Orthorhombic Sc4PSeS2 from first principles

This crystal was built from Sc4PSeS2 (P2/m) by rearranging the S and Se atoms into a pattern of space group Imma.

Method
We optimised the atoms and lattice with plane-wave r2SCAN in VASP, keeping the symmetry. For comparison we relaxed it with PBEsol (VASP) and the machine-learned potential PET-OMat-S.

Computing times, on virtual CPUs of a shared AMD EPYC server
Method | k-points | One run
r2SCAN (VASP) | 6×6×5 | not given
r2SCAN (GPAW) | 6×6×5 | 1.9 h on 8 CPUs
PBEsol (VASP) | 6×6×5 | not given
TASK (VASP) | 6×6×5 | not given
PET-OMat-S | n/a | under 1 s on 1 CPU
One run is the wall time to compute the 16-atom cell from scratch, at fixed geometry with those k-points, plus any analysis of its bands, orbitals and charges, which differs between methods.

The formation energy's elemental references include orthorhombic P and the S8 molecule. The density of states is a broadened average over interpolated bands, and can be 20% or more from the value at the Fermi level itself. The k-mesh alone can make changes of about 3% in the density of states, so its trend here is hardly resolved.

Structure
The crystal is orthorhombic (Imma). Its primitive cell in POSCAR format:
Sc4PSeS2
1.0
7.494 0 0
-3.747 -2.111 6.1703
0 -4.4101 -6.1097
P S Se Sc
2 4 2 8
Direct
0 0 0
0.5 0 0
0.5 0.5 0
0 0 0.5
0.5 0 0.5
0 0.5 0.5
0 0.5 0
0.5 0.5 0.5
0.7425 0.485 0.2425
0.2425 0.485 0.2425
0.2575 0.515 0.7575
0.7575 0.515 0.7575
0.25 0 0.76
0.75 0 0.7615
0.25 0 0.2385
0.75 0 0.24

Properties
Method | Formation energy (eV/atom) | Volume per atom (Å³) | Bulk modulus (GPa) | Density of states within 0.4 eV of E_F (states/eV per atom)
r2SCAN | −1.964 | 18.79 | n/a | 0.46
PBEsol | −1.824 | 18.07 | n/a | 0.45
PET-OMat-S | −1.735 | 18.83 | 90 | n/a

It has no band gap in r2SCAN, and the states at the Fermi level are mainly Sc d.

Stability
At 0 K, PET-OMat-S finds no imaginary vibration at the zone centre. In r2SCAN another ordering, of space group Cmmm, lies 26 meV/atom lower.